Relaxed structures: SrTiO3

The amount of Nb in SrTiO3 was varied, by putting it in place of one Ti atom in cells of 30 and 20 atoms. In each cell the atoms and the lattice relaxed.

Nb substituting for Ti in SrTiO3 (Amm2), 16.7% Nb, relaxed in PBEsol (VASP):
30
Lattice="3.9185 -0.0006 -5.541 3.9185 0.0006 5.541 0 -8.3061 -2.7714" pbc="T T T"
Sr 3.902 -5.488 -5.567
O 3.917 -2.772 -5.562
O 1.959 -6.927 -4.177
O 5.878 -6.92 -4.167
Sr 3.918 -8.304 -2.795
Ti 1.959 -5.538 -2.826
O 3.917 -5.536 -2.792
Ti 5.878 -5.505 -2.767
Sr 3.902 -2.816 -2.795
O 3.909 -0.001 -2.791
O 1.959 -6.919 -1.418
O 5.878 -6.925 -1.405
O 1.959 -4.16 -1.415
O 5.878 -4.149 -1.398
O 1.959 -1.385 -1.407
O 5.878 -1.39 -1.395
Ti 1.959 -2.792 -0.059
Ti 5.878 -8.301 -0.028
Sr 3.935 -5.487 -0.026
O 3.92 -2.772 -0.021
Ti 5.878 -2.769 0.01
O 1.959 -4.155 1.364
O 5.878 -4.154 1.364
O 1.959 -1.39 1.354
O 5.878 -1.382 1.365
Sr 3.919 -8.304 2.746
O 3.92 -5.535 2.749
Sr 3.935 -2.816 2.746
Nb 1.959 -0.001 2.748
O 3.928 0 2.75

Nb substituting for Ti in SrTiO3 (Amm2), 25% Nb, relaxed in PBEsol (VASP):
{"group": "Fmm2", "cell": {"a": 7.858, "b": 11.112, "c": 11.113}, "sites": [["Nb", "4a", 0, 0, 0.502], ["O", "8b", 0.25, 0.25, 0.252], ["O", "8c", 0, 0.125, 0.127], ["O", "8c", 0, 0.125, 0.877], ["O", "8c", 0, 0.1254, 0.3766], ["O", "8c", 0, 0.1254, 0.6274], ["O", "8d", 0.2492, 0, 0.002], ["Sr", "8b", 0.25, 0.25, 0.002], ["Sr", "8d", 0.25, 0, 0.752], ["Ti", "4a", 0, 0, 0.0021], ["Ti", "8c", 0, 0.2499, 0.7521]]}
